Relaxed structures from a DFT study of Hf on Si's site in Si3N4 (P63/m)

They can include metastable forms and reference structures, such as a clean host or a free molecule. Learned potentials proposed many of the starting structures, and made any amorphous part.

A periodic cell (HfN48Si35, charge -2), relaxed in HSE06:
84
Lattice="3.8028 -6.5866 5.8122 -7.6055 0 5.8122 -3.8028 -6.5866 -5.8122" pbc="T T T"
N -2.784 -8.739 -2.179
N -6.285 -6.404 -2.22
N -2.369 -4.577 -2.154
Si -3.975 -3.933 -2.03
N -1.078 -11.055 -1.103
Si -6.23 -5.462 -0.788
Si -3.588 -9.284 -0.732
N -5.152 -8.522 -0.727
N -9.013 -6.8 -0.746
N -1.455 -6.753 -0.742
Si -1.557 -5.032 -0.717
N -1.38 -2.026 -0.732
N -4.794 -4.497 -0.624
Hf -0.516 -10.479 0.726
N -7.589 -8.769 0.695
N -2.7 -8.816 0.724
N 0.027 -8.516 0.733
Si -6.002 -8.087 0.716
Si -8.974 -7.724 0.72
Si -1.387 -7.642 0.734
N -6.232 -6.377 0.723
N -3.844 -2.298 0.747
Si -2.249 -1.648 0.728
N -2.388 -4.604 0.752
Si -4.014 -3.993 0.784
Si -2.395 -11.95 1.97
Si -5.386 -11.67 2.158
N -3.841 -10.974 2.168
Si -3.583 -9.289 2.178
N -5.147 -8.517 2.168
N -8.998 -6.792 2.188
N -1.473 -6.76 2.213
Si -6.244 -5.443 2.182
Si 1.431 -5.422 2.241
Si -9.196 -5.061 2.171
Si -1.557 -5.038 2.21
N -4.814 -4.475 2.216
N -7.598 -4.384 2.202
N 0.036 -4.387 2.189
Si -7.401 -2.67 2.185
Si 0.226 -2.675 2.184
N -1.377 -2.029 2.186
N -1.057 -11.105 2.547
Si -7.768 -10.485 3.488
N -6.195 -11.193 3.597
N -7.58 -8.761 3.597
N -2.786 -8.763 3.632
Si -5.992 -8.091 3.633
Si 1.579 -8.076 3.644
Si -8.977 -7.736 3.636
Si -1.377 -7.75 3.64
N -2.424 -4.609 3.641
Si -3.998 -3.913 3.62
N -6.576 -2.174 3.633
N -3.795 -2.212 3.611
Si -2.213 -1.491 3.62
Si -5.161 -1.157 3.62
N -0.002 -8.796 3.683
N -6.203 -6.374 3.651
N 1.356 -6.39 3.657
N -4.809 -4.386 5.046
Si -5.385 -11.655 5.079
N -3.789 -10.977 5.067
Si -3.589 -9.271 5.084
N -5.16 -8.533 5.088
N -1.441 -6.812 5.093
Si -6.19 -5.413 5.099
Si -1.591 -5.082 5.083
N -7.568 -4.383 5.111
N -0.046 -4.386 5.065
Si -7.383 -2.666 5.086
Si 1.408 -5.354 5.281
N -6.181 -11.267 6.529
N -2.788 -8.775 6.541
Si -5.978 -8.026 6.548
Si -1.365 -7.771 6.537
N 1.259 -6.585 6.529
N -2.435 -4.629 6.52
Si -3.994 -3.898 6.477
N -6.581 -2.153 6.54
N -6.083 -6.308 6.553
N -4.803 -4.369 7.886
N -5.169 -8.538 8
N -1.436 -6.813 7.976

A periodic cell (HfN48Si35, charge -3, net moment 1 μB), relaxed in HSE06:
84
Lattice="3.8028 -6.5866 5.8122 -7.6055 0 5.8122 -3.8028 -6.5866 -5.8122" pbc="T T T"
N -2.751 -8.712 -2.181
N -6.228 -6.395 -2.16
N -2.446 -4.662 -2.076
Si -4.015 -3.919 -2.095
N -1.098 -11.057 -0.967
N -8.943 -6.697 -0.81
Si -3.574 -9.231 -0.733
N -5.17 -8.537 -0.723
N -1.348 -6.811 -0.671
Si -6.234 -5.406 -0.725
Si -1.568 -5.095 -0.688
N -1.341 -1.931 -0.736
N -4.817 -4.398 -0.644
Hf 0.043 -10.963 0.735
N -2.76 -8.751 0.719
N -7.664 -8.68 0.691
Si -6.075 -8.08 0.721
N -6.165 -6.348 0.719
N -3.755 -2.185 0.725
Si -2.167 -1.477 0.724
N 0.08 -8.755 0.769
Si -1.293 -7.791 0.752
Si -9.239 -7.399 0.795
N -2.409 -4.619 0.758
Si -3.997 -3.908 0.766
N -10.483 -6.117 1.167
N -3.833 -10.96 2.116
Si 1.405 -5.404 2.15
Si -2.458 -11.989 2.23
Si -3.581 -9.249 2.161
N -5.165 -8.525 2.157
N -1.383 -6.789 2.186
Si -6.287 -5.434 2.182
Si -9.291 -5.181 2.21
Si -1.566 -5.07 2.184
N -7.647 -4.375 2.174
N -4.847 -4.397 2.185
N 0.013 -4.368 2.188
Si -7.38 -2.679 2.178
Si 0.244 -2.643 2.176
N -1.356 -1.952 2.184
N -1.177 -10.926 2.424
N -8.575 -6.793 2.352
N -6.225 -11.207 3.446
Si -7.785 -10.517 3.547
N -2.781 -8.707 3.614
Si -5.974 -8.095 3.633
Si 1.603 -8.107 3.613
Si -1.347 -7.74 3.625
N -6.117 -6.364 3.647
N 1.338 -6.4 3.578
N -2.44 -4.619 3.605
Si -4.025 -3.895 3.61
N -6.554 -2.159 3.627
N -3.787 -2.193 3.591
Si -2.206 -1.514 3.638
Si -5.146 -1.11 3.633
N -7.531 -8.827 3.691
N 0.023 -8.786 3.683
Si -8.871 -7.761 3.685
Si -5.448 -11.509 5.016
N -3.768 -10.925 5.001
Si 1.339 -5.426 5.015
Si -3.558 -9.232 5.072
N -5.11 -8.487 5.083
N -1.385 -6.779 5.075
Si -6.193 -5.411 5.079
Si -1.61 -5.048 5.052
N -7.591 -4.383 5.092
N -4.828 -4.357 5.052
N -0.027 -4.366 5.054
Si -7.359 -2.662 5.086
N -2.749 -8.758 6.534
Si -5.995 -8.092 6.535
Si -1.346 -7.748 6.521
N -6.143 -6.346 6.522
N 1.437 -6.325 6.531
N -2.464 -4.587 6.458
Si -4.041 -3.781 6.487
N -6.56 -2.197 6.536
N -1.373 -6.791 7.941
Si -1.602 -5.067 7.879
N -4.827 -4.364 7.909
N -5.12 -8.49 7.993

A periodic cell (HfN48Si35, charge -4), relaxed in HSE06:
84
Lattice="3.8028 -6.5866 5.8122 -7.6055 0 5.8122 -3.8028 -6.5866 -5.8122" pbc="T T T"
N -3.526 -6.352 -5.062
N -2.748 -8.723 -2.202
N -6.238 -6.399 -2.145
Si -3.997 -3.922 -2.09
N -2.406 -4.584 -1.988
N -1.164 -10.939 -0.993
N -8.95 -6.697 -0.776
Si -3.537 -9.242 -0.74
N -5.103 -8.502 -0.728
N -1.361 -6.811 -0.704
Si -6.231 -5.41 -0.705
N -1.335 -1.954 -0.733
Si -1.549 -5.099 -0.646
N -4.804 -4.402 -0.629
Hf 0.047 -11.037 0.728
N -7.506 -8.802 0.695
N -2.73 -8.766 0.72
Si -6.032 -8.097 0.727
Si -1.268 -7.803 0.723
Si -9.721 -7.203 0.733
N -6.159 -6.348 0.742
N -3.723 -2.187 0.731
Si -2.13 -1.447 0.727
N 0.109 -8.741 0.751
N -2.39 -4.634 0.795
Si -3.965 -3.906 0.771
N -3.827 -10.957 2.144
Si -2.458 -11.996 2.237
Si -3.552 -9.251 2.169
N -5.102 -8.488 2.175
N -1.37 -6.808 2.177
N -8.934 -6.691 2.235
Si -6.234 -5.41 2.184
Si -1.549 -5.093 2.208
Si -9.261 -4.924 2.239
N -4.802 -4.394 2.197
N 0.028 -4.397 2.204
N -7.566 -4.331 2.238
Si 0.247 -2.677 2.175
Si -7.33 -2.64 2.195
N -1.348 -1.966 2.19
N -1.169 -10.945 2.448
N -6.228 -11.163 3.453
Si -7.806 -10.466 3.539
N -7.555 -8.754 3.617
N -2.752 -8.723 3.627
Si -5.971 -8.091 3.619
Si 1.622 -8.115 3.621
Si -1.323 -7.756 3.619
Si -8.924 -7.702 3.596
N -6.164 -6.362 3.635
N 1.371 -6.407 3.59
N -2.417 -4.64 3.626
Si -3.991 -3.9 3.631
N -3.757 -2.201 3.608
N 0.042 -8.792 3.669
N -6.529 -2.153 3.657
Si -2.177 -1.516 3.653
Si -5.114 -1.119 3.681
Si -5.461 -11.512 5.023
N -3.767 -10.924 5.031
Si 1.355 -5.408 5.017
Si -3.543 -9.232 5.079
N -5.102 -8.489 5.077
N -1.351 -6.805 5.068
Si -6.178 -5.416 5.082
Si -1.583 -5.084 5.067
N -7.573 -4.398 5.116
N -4.796 -4.397 5.051
N -0.024 -4.368 5.055
Si -7.356 -2.683 5.098
N -2.723 -8.739 6.539
Si -5.978 -8.086 6.535
Si -1.303 -7.741 6.537
N -6.122 -6.347 6.524
N 1.324 -6.321 6.532
N -2.444 -4.709 6.471
Si -3.978 -3.826 6.491
N -6.525 -2.279 6.541
Si -1.591 -5.084 7.907
N -4.802 -4.39 7.903
N -5.092 -8.491 7.994
N -1.352 -6.806 7.984
Si -6.171 -5.414 7.971

A periodic cell (HfN48Si35, charge +1, net moment 1 μB), relaxed in HSE06:
84
Lattice="3.8028 -6.5866 5.8122 -7.6055 0 5.8122 -3.8028 -6.5866 -5.8122" pbc="T T T"
N -2.782 -8.762 -2.172
N -2.414 -4.595 -2.183
N -6.27 -6.445 -2.122
Si -4.032 -3.97 -2.099
N -1.159 -11.087 -0.968
Si -3.583 -9.298 -0.731
N -5.151 -8.565 -0.703
N -8.988 -6.813 -0.735
N -1.463 -6.746 -0.737
Si -6.218 -5.457 -0.702
Si -1.583 -5.013 -0.724
N -4.806 -4.446 -0.654
N -1.382 -1.962 -0.749
Hf -0.346 -10.505 0.732
N -2.692 -8.853 0.733
N 0.059 -8.493 0.717
Si -6 -8.11 0.74
Si -8.971 -7.738 0.73
Si -1.457 -7.616 0.728
N -2.403 -4.578 0.737
N -3.791 -2.196 0.691
Si -2.2 -1.518 0.721
N -7.589 -8.781 0.754
N -6.192 -6.394 0.751
Si -4 -3.912 0.758
Si -2.525 -12.095 2.246
Si -5.428 -11.674 2.168
N -3.848 -10.999 2.172
Si -3.586 -9.301 2.194
N -5.159 -8.559 2.19
N -8.981 -6.811 2.203
N -1.47 -6.752 2.195
Si -6.204 -5.438 2.188
Si 1.388 -5.397 2.171
Si -9.146 -5.086 2.197
Si -1.584 -5.019 2.193
N -7.571 -4.392 2.206
N -4.807 -4.419 2.189
N 0.01 -4.369 2.186
Si -7.363 -2.683 2.182
Si 0.219 -2.654 2.175
N -1.369 -1.962 2.181
N -1.159 -11.103 2.423
N -0.019 -8.824 3.517
N -6.235 -11.219 3.631
Si -7.823 -10.531 3.561
N -2.779 -8.773 3.63
Si -5.982 -8.094 3.648
Si 1.589 -8.133 3.598
Si -1.397 -7.742 3.62
N -6.188 -6.38 3.644
N 1.314 -6.435 3.565
N -2.427 -4.602 3.638
Si -4.008 -3.909 3.623
N -6.575 -2.163 3.63
N -3.792 -2.212 3.617
Si -5.161 -1.163 3.626
Si -8.999 -7.739 3.651
Si -2.205 -1.554 3.652
N -7.595 -8.794 3.758
Si 1.283 -5.502 5.019
Si -5.349 -11.683 5.066
N -3.773 -10.983 5.065
Si -3.563 -9.279 5.088
N -5.136 -8.539 5.089
N -1.402 -6.807 5.073
Si -6.208 -5.384 5.065
Si -1.621 -5.081 5.084
N -7.596 -4.366 5.088
N -4.822 -4.37 5.057
N -0.04 -4.412 5.088
Si -7.387 -2.649 5.079
N -6.115 -11.27 6.539
N -2.765 -8.774 6.538
Si -5.876 -7.972 6.53
Si -1.372 -7.75 6.531
N 1.41 -6.374 6.535
N -6.101 -6.289 6.52
N -2.454 -4.645 6.529
Si -4.012 -3.904 6.502
N -6.587 -2.148 6.535
N -4.822 -4.379 7.936
N -5.144 -8.545 7.974
N -1.395 -6.804 7.98

A periodic cell (HfN48Si35, charge +2), relaxed in HSE06:
84
Lattice="3.8028 -6.5866 5.8122 -7.6055 0 5.8122 -3.8028 -6.5866 -5.8122" pbc="T T T"
N -2.799 -8.753 -2.18
N -6.275 -6.445 -2.154
N -2.41 -4.532 -2.198
N -1.163 -11.06 -0.892
Si -3.654 -9.285 -0.779
N -1.515 -6.738 -0.782
Si -1.554 -4.996 -0.801
N -5.191 -8.549 -0.713
N -9.042 -6.739 -0.699
Si -6.24 -5.465 -0.73
N -4.81 -4.467 -0.709
N -1.362 -2.005 -0.733
Hf -0.855 -9.945 0.725
N -2.805 -8.662 0.718
Si -6.049 -8.115 0.735
Si -8.997 -7.713 0.732
Si -2.214 -6.994 0.724
N -6.211 -6.392 0.736
N -2.503 -4.94 0.738
Si -4.058 -3.975 0.745
N -3.749 -2.278 0.702
Si -2.188 -1.54 0.718
N -7.634 -8.787 0.756
N -3.838 -10.988 2.141
Si -2.504 -12.098 2.212
Si -3.643 -9.29 2.224
N -5.185 -8.537 2.184
N -9.048 -6.746 2.172
N -1.495 -6.747 2.221
Si -6.248 -5.452 2.191
Si 1.37 -5.485 2.167
Si -9.184 -5.003 2.175
N -4.822 -4.462 2.202
N -7.585 -4.373 2.207
N 0.016 -4.392 2.174
Si -7.26 -2.68 2.219
Si 0.223 -2.671 2.171
N -1.385 -2.023 2.18
N -1.133 -11.097 2.323
Si -1.559 -5.007 2.276
N 0.024 -8.813 3.476
N -6.237 -11.177 3.612
Si -7.847 -10.534 3.598
Si -0.236 -10.534 3.641
N -2.696 -8.822 3.579
Si 1.64 -8.129 3.604
Si -1.34 -7.762 3.617
Si -9.001 -7.735 3.615
N -6.276 -6.394 3.637
N 1.289 -6.439 3.604
Si -2.231 -1.561 3.634
Si -5.992 -8.096 3.66
N -2.442 -4.585 3.671
Si -4.052 -3.92 3.656
N -6.484 -2.226 3.687
N -3.812 -2.216 3.651
Si -5.154 -1.132 3.665
N -7.616 -8.788 3.759
N -3.777 -10.967 5.048
N -4.924 -8.369 4.996
Si 1.29 -5.503 5.046
Si -5.384 -11.593 5.053
Si -3.466 -9.275 5.06
N -1.384 -6.826 5.081
Si -6.237 -5.478 5.099
Si -1.63 -5.098 5.114
N -4.84 -4.46 5.095
N -7.588 -4.389 5.129
N -0.044 -4.4 5.107
Si -7.356 -2.67 5.097
N -6.168 -10.98 6.521
N -6.59 -9.559 6.533
N -2.676 -8.833 6.541
Si -5.632 -8.113 6.537
Si -1.312 -7.774 6.543
N -6.255 -6.491 6.534
N 1.351 -6.419 6.533
N -2.465 -4.64 6.541
Si -4.042 -3.926 6.53
N -6.583 -2.161 6.551
N -1.388 -6.811 7.993
Si -1.626 -5.09 7.977
N -4.844 -4.448 7.957
N -4.912 -8.363 8.069

A periodic cell (HfN48Si35, charge +1, net moment 1 μB), relaxed in HSE06:
84
Lattice="3.8028 -6.5866 5.8122 -7.6055 0 5.8122 -3.8028 -6.5866 -5.8122" pbc="T T T"
N -2.794 -8.775 -2.168
N -2.392 -4.504 -2.184
Si -1.42 -7.709 -2.143
N -6.268 -6.452 -2.137
N -1.158 -11.078 -0.899
Si -3.642 -9.336 -0.767
Si -1.565 -4.989 -0.752
N -5.178 -8.573 -0.706
N -9.045 -6.739 -0.692
N -1.579 -6.728 -0.726
Si -6.219 -5.459 -0.72
N -4.798 -4.45 -0.696
N -1.352 -1.986 -0.736
Hf -0.838 -9.989 0.734
N -2.757 -8.849 0.718
Si -6.029 -8.114 0.736
Si -8.992 -7.71 0.75
Si -2.497 -7.056 0.725
N -6.223 -6.394 0.739
N -2.413 -4.635 0.739
Si -4.019 -3.929 0.745
N -3.77 -2.224 0.697
Si -2.187 -1.543 0.72
N -7.623 -8.781 0.758
Si -2.497 -12.113 2.223
N -3.848 -11.031 2.164
Si -3.636 -9.339 2.212
N -5.18 -8.567 2.183
N -9.058 -6.744 2.194
N -1.555 -6.741 2.162
Si 1.372 -5.483 2.165
Si -6.225 -5.445 2.185
Si -9.176 -4.998 2.196
Si -1.571 -5.003 2.227
N -7.572 -4.375 2.205
N -4.812 -4.439 2.19
N 0.025 -4.399 2.182
Si -7.256 -2.682 2.219
Si 0.228 -2.679 2.179
N -1.369 -1.998 2.185
N -1.12 -11.124 2.342
N 0.012 -8.803 3.46
N -6.24 -11.17 3.618
Si -7.852 -10.519 3.601
Si -0.227 -10.529 3.65
N -2.696 -8.844 3.565
Si 1.636 -8.137 3.599
Si -1.366 -7.742 3.56
N -6.249 -6.393 3.628
N 1.293 -6.447 3.596
Si -4.039 -3.916 3.647
Si -2.215 -1.566 3.644
Si -5.988 -8.099 3.653
N -2.433 -4.57 3.654
N -6.481 -2.227 3.689
N -3.804 -2.209 3.653
Si -5.152 -1.133 3.668
N -7.623 -8.771 3.768
Si -3.462 -9.277 5.049
N -4.919 -8.37 4.989
Si 1.293 -5.517 5.041
Si -5.379 -11.592 5.059
N -3.769 -10.971 5.051
N -1.419 -6.831 5.052
Si -6.228 -5.476 5.091
Si -1.643 -5.107 5.09
N -4.83 -4.453 5.087
N -7.575 -4.396 5.114
N -0.055 -4.441 5.092
Si -7.356 -2.677 5.1
N -6.155 -10.971 6.531
N -6.58 -9.553 6.524
N -2.687 -8.826 6.535
Si -5.626 -8.112 6.532
Si -1.335 -7.756 6.526
N -6.23 -6.485 6.529
N 1.36 -6.419 6.535
N -2.464 -4.645 6.535
Si -4.037 -3.921 6.526
N -6.576 -2.166 6.555
N -1.415 -6.815 7.994
Si -1.639 -5.098 7.98
N -4.836 -4.444 7.955
N -4.908 -8.368 8.067

A periodic cell (HfN48Si35), relaxed in DD-RSH-CAM:
84
Lattice="3.8028 -6.5866 5.8122 -7.6055 0 5.8122 -3.8028 -6.5866 -5.8122" pbc="T T T"
N -2.785 -8.761 -2.176
N -2.412 -4.599 -2.183
N -6.265 -6.435 -2.123
Si -4.026 -3.946 -2.082
N -1.158 -11.055 -0.984
Si -3.578 -9.289 -0.728
N -5.151 -8.557 -0.709
N -8.992 -6.816 -0.741
N -1.458 -6.761 -0.739
Si -6.211 -5.447 -0.699
Si -1.584 -5.037 -0.727
N -1.378 -1.952 -0.738
N -4.797 -4.447 -0.639
Hf -0.331 -10.481 0.731
N -7.59 -8.781 0.716
N -2.696 -8.846 0.731
N 0.047 -8.535 0.731
Si -6.002 -8.108 0.735
Si -8.972 -7.74 0.726
Si -1.39 -7.655 0.73
N -2.396 -4.585 0.739
N -3.789 -2.189 0.728
Si -2.2 -1.504 0.726
N -6.196 -6.389 0.751
Si -3.988 -3.908 0.766
Si -5.424 -11.67 2.17
N -3.846 -10.994 2.174
Si -3.584 -9.289 2.188
N -5.158 -8.552 2.181
N -8.989 -6.812 2.195
N -1.468 -6.764 2.199
Si -6.202 -5.434 2.191
Si 1.392 -5.407 2.162
Si -9.146 -5.089 2.193
Si -1.579 -5.042 2.193
N -7.57 -4.391 2.207
N -4.8 -4.42 2.193
N 0.01 -4.373 2.185
Si -7.385 -2.677 2.182
Si 0.219 -2.658 2.177
N -1.366 -1.953 2.184
Si -2.508 -12.07 2.252
N -1.158 -11.069 2.439
Si -7.824 -10.51 3.542
N -6.234 -11.219 3.629
N -7.594 -8.794 3.642
N -2.786 -8.767 3.632
N -0.017 -8.817 3.632
Si -6.002 -8.104 3.639
Si 1.573 -8.136 3.606
Si -1.386 -7.75 3.628
Si -8.982 -7.75 3.644
N -6.189 -6.38 3.64
N 1.323 -6.43 3.568
N -2.42 -4.601 3.638
Si -4.001 -3.91 3.625
N -6.579 -2.168 3.629
N -3.792 -2.211 3.618
Si -5.166 -1.168 3.623
Si -2.207 -1.545 3.651
Si 1.3 -5.48 5.009
Si -5.346 -11.683 5.065
N -3.77 -10.98 5.062
Si -3.584 -9.267 5.084
N -5.157 -8.542 5.088
N -1.409 -6.804 5.083
Si -6.21 -5.396 5.068
Si -1.614 -5.081 5.085
N -7.599 -4.371 5.086
N -4.818 -4.381 5.053
N -0.037 -4.407 5.086
Si -7.393 -2.655 5.079
N -6.105 -11.275 6.535
N -2.778 -8.772 6.538
Si -5.957 -8.009 6.531
Si -1.378 -7.755 6.533
N 1.425 -6.353 6.535
N -6.114 -6.302 6.517
N -2.445 -4.638 6.529
Si -4.009 -3.904 6.494
N -6.587 -2.156 6.534
N -4.817 -4.392 7.92
N -5.16 -8.545 7.978
N -1.402 -6.804 7.982

A periodic cell (HfN48Si35, charge -1, net moment 1 μB), relaxed in DD-RSH-CAM:
84
Lattice="3.8028 -6.5866 5.8122 -7.6055 0 5.8122 -3.8028 -6.5866 -5.8122" pbc="T T T"
N -2.779 -8.752 -2.178
N -6.275 -6.43 -2.152
N -2.385 -4.587 -2.167
Si -3.995 -3.945 -2.049
N -1.121 -11.065 -1.071
Si -3.57 -9.293 -0.729
N -5.142 -8.548 -0.713
N -8.997 -6.812 -0.744
N -1.455 -6.756 -0.743
Si -6.215 -5.45 -0.727
Si -1.564 -5.035 -0.724
N -1.374 -1.983 -0.738
N -4.79 -4.463 -0.62
Hf -0.476 -10.468 0.729
N -7.582 -8.777 0.705
N -2.685 -8.837 0.728
N 0.039 -8.509 0.733
Si -5.995 -8.101 0.728
Si -8.969 -7.735 0.722
Si -1.382 -7.642 0.732
N -6.203 -6.385 0.743
N -2.383 -4.59 0.746
N -3.8 -2.223 0.739
Si -2.208 -1.551 0.726
Si -3.989 -3.935 0.779
Si -2.449 -12.033 2.181
Si -5.397 -11.673 2.164
N -3.831 -10.993 2.166
Si -3.573 -9.296 2.183
N -5.144 -8.542 2.174
N -8.989 -6.807 2.191
N -1.471 -6.761 2.209
Si -6.216 -5.435 2.188
Si 1.418 -5.413 2.186
Si -9.176 -5.078 2.173
Si -1.562 -5.041 2.201
N -7.583 -4.391 2.201
N -4.801 -4.438 2.203
N 0.029 -4.38 2.188
Si -7.392 -2.678 2.181
Si 0.226 -2.666 2.181
N -1.367 -1.985 2.187
N -1.114 -11.093 2.522
Si -7.787 -10.503 3.51
N -6.205 -11.209 3.609
N -7.581 -8.781 3.618
N -2.785 -8.768 3.634
Si -5.992 -8.1 3.634
Si 1.576 -8.118 3.618
Si -1.38 -7.755 3.633
Si -8.974 -7.745 3.639
N -6.186 -6.377 3.643
N 1.334 -6.421 3.595
N -2.412 -4.603 3.641
Si -3.992 -3.914 3.623
N -6.575 -2.174 3.629
N -3.788 -2.214 3.617
Si -2.204 -1.53 3.644
Si -5.161 -1.167 3.623
N -0.008 -8.811 3.658
N -4.803 -4.385 5.048
Si -5.372 -11.671 5.082
N -3.78 -10.982 5.068
Si -3.587 -9.272 5.084
N -5.155 -8.538 5.086
N -1.416 -6.811 5.088
Si -6.192 -5.403 5.08
Si 1.358 -5.44 5.077
Si -1.594 -5.085 5.085
N -7.577 -4.376 5.096
N -0.029 -4.405 5.079
Si -7.385 -2.66 5.082
N -6.157 -11.281 6.533
N -2.779 -8.777 6.539
Si -5.967 -8.02 6.536
Si -1.374 -7.765 6.536
N 1.41 -6.428 6.533
N -6.092 -6.305 6.528
N -2.429 -4.634 6.523
Si -3.992 -3.903 6.483
N -6.581 -2.157 6.536
N -4.8 -4.385 7.896
N -5.161 -8.543 7.985
N -1.408 -6.812 7.979

A periodic cell (HfN48Si35, charge -2), relaxed in DD-RSH-CAM:
84
Lattice="3.8028 -6.5866 5.8122 -7.6055 0 5.8122 -3.8028 -6.5866 -5.8122" pbc="T T T"
N -2.789 -8.741 -2.179
N -6.28 -6.403 -2.212
N -2.368 -4.582 -2.156
Si -3.973 -3.934 -2.03
N -1.078 -11.054 -1.105
Si -6.223 -5.457 -0.783
Si -3.594 -9.283 -0.731
N -5.158 -8.524 -0.725
N -9.01 -6.809 -0.747
N -1.455 -6.755 -0.743
Si -1.556 -5.037 -0.72
N -1.385 -2.021 -0.732
N -4.789 -4.491 -0.622
Hf -0.505 -10.481 0.726
N -7.589 -8.772 0.697
N -2.708 -8.809 0.725
N 0.024 -8.508 0.732
Si -6.005 -8.084 0.717
Si -8.977 -7.732 0.72
Si -1.391 -7.642 0.734
N -6.226 -6.374 0.726
N -3.841 -2.293 0.746
Si -2.252 -1.636 0.728
N -2.385 -4.607 0.751
Si -4.008 -3.988 0.784
Si -2.394 -11.945 1.977
Si -5.384 -11.674 2.159
N -3.842 -10.973 2.168
Si -3.589 -9.287 2.178
N -5.153 -8.518 2.17
N -8.996 -6.802 2.189
N -1.472 -6.761 2.213
Si -6.236 -5.438 2.182
Si 1.431 -5.417 2.237
Si -9.187 -5.071 2.171
Si -1.556 -5.042 2.21
N -4.808 -4.469 2.215
N -7.593 -4.385 2.203
N 0.034 -4.385 2.189
Si -7.407 -2.67 2.183
Si 0.219 -2.674 2.184
N -1.382 -2.024 2.186
N -1.058 -11.1 2.55
Si -7.766 -10.49 3.488
N -6.193 -11.2 3.599
N -7.581 -8.765 3.6
N -2.792 -8.762 3.632
Si -5.997 -8.088 3.634
Si 1.575 -8.073 3.642
Si -1.381 -7.753 3.64
Si -8.98 -7.742 3.637
N 1.358 -6.388 3.65
N -2.42 -4.612 3.641
Si -3.993 -3.914 3.622
N -6.582 -2.175 3.631
N -3.795 -2.213 3.612
Si -2.216 -1.489 3.622
Si -5.165 -1.164 3.619
N -0.003 -8.796 3.68
N -6.2 -6.37 3.65
N -4.804 -4.385 5.047
Si -5.376 -11.665 5.078
N -3.786 -10.977 5.065
Si -3.595 -9.27 5.084
N -5.165 -8.531 5.089
N -1.439 -6.816 5.093
Si -6.189 -5.406 5.097
Si -1.589 -5.086 5.083
N -7.57 -4.381 5.108
N -0.046 -4.385 5.067
Si -7.391 -2.665 5.085
Si 1.409 -5.35 5.275
N -6.165 -11.28 6.53
N -2.793 -8.775 6.541
Si -5.983 -8.017 6.548
Si -1.369 -7.774 6.536
N 1.267 -6.574 6.53
N -6.087 -6.301 6.55
N -2.431 -4.634 6.52
Si -3.99 -3.901 6.478
N -6.586 -2.155 6.539
N -4.798 -4.371 7.886
N -5.174 -8.536 7.996
N -1.433 -6.817 7.977

A periodic cell (HfN48Si35, charge -3, net moment 1 μB), relaxed in DD-RSH-CAM:
84
Lattice="3.8028 -6.5866 5.8122 -7.6055 0 5.8122 -3.8028 -6.5866 -5.8122" pbc="T T T"
N -2.755 -8.721 -2.176
N -6.236 -6.394 -2.159
N -2.441 -4.661 -2.07
Si -4.013 -3.922 -2.094
N -1.087 -11.066 -0.974
N -8.959 -6.71 -0.817
Si -3.58 -9.235 -0.73
N -5.172 -8.536 -0.726
N -1.352 -6.811 -0.667
Si -6.233 -5.405 -0.724
Si -1.566 -5.096 -0.685
N -1.349 -1.93 -0.737
N -4.813 -4.402 -0.644
Hf 0.053 -10.931 0.731
N -2.761 -8.758 0.72
N -7.65 -8.691 0.69
Si -6.073 -8.074 0.72
N -6.172 -6.343 0.722
N -3.758 -2.19 0.723
Si -2.173 -1.476 0.725
N 0.08 -8.728 0.771
Si -1.301 -7.785 0.755
Si -9.254 -7.382 0.8
N -2.404 -4.621 0.76
Si -3.992 -3.914 0.764
N -10.448 -6.077 1.167
N -3.829 -10.963 2.113
Si -2.453 -11.986 2.232
Si -3.589 -9.25 2.16
N -5.168 -8.518 2.16
N -1.389 -6.791 2.192
Si -6.279 -5.426 2.181
Si -9.286 -5.196 2.228
Si -1.565 -5.072 2.186
N -7.65 -4.379 2.177
N -4.837 -4.397 2.186
N 0.013 -4.368 2.186
Si -7.392 -2.681 2.177
Si 0.238 -2.641 2.18
N -1.361 -1.95 2.186
N -1.165 -10.941 2.429
N -8.587 -6.81 2.367
N -6.221 -11.207 3.427
Si -7.778 -10.521 3.542
N -2.786 -8.715 3.612
Si -5.978 -8.088 3.635
Si 1.598 -8.1 3.613
Si -1.353 -7.75 3.624
N -6.125 -6.356 3.645
N 1.336 -6.394 3.576
N -2.433 -4.619 3.606
Si -4.018 -3.896 3.612
N -6.563 -2.165 3.626
N -3.788 -2.195 3.591
Si -2.211 -1.509 3.639
Si -5.153 -1.119 3.627
N -7.529 -8.832 3.697
N 0.022 -8.789 3.68
Si -8.872 -7.774 3.695
Si -5.444 -11.518 4.987
N -3.766 -10.923 4.999
Si 1.347 -5.423 5.014
Si -1.605 -5.058 5.05
Si -3.567 -9.231 5.07
N -5.112 -8.476 5.083
N -1.387 -6.79 5.073
Si -6.19 -5.403 5.076
N -7.59 -4.379 5.097
N -4.82 -4.356 5.051
N -0.025 -4.372 5.054
Si -7.367 -2.656 5.089
N -2.757 -8.766 6.534
Si -5.993 -8.076 6.536
Si -1.353 -7.76 6.518
N -6.139 -6.332 6.52
N 1.444 -6.326 6.531
N -2.453 -4.599 6.455
Si -4.028 -3.788 6.486
N -6.577 -2.176 6.541
N -1.373 -6.801 7.934
Si -1.594 -5.077 7.875
N -4.822 -4.362 7.906
N -5.126 -8.484 7.994
Si -6.197 -5.397 7.961
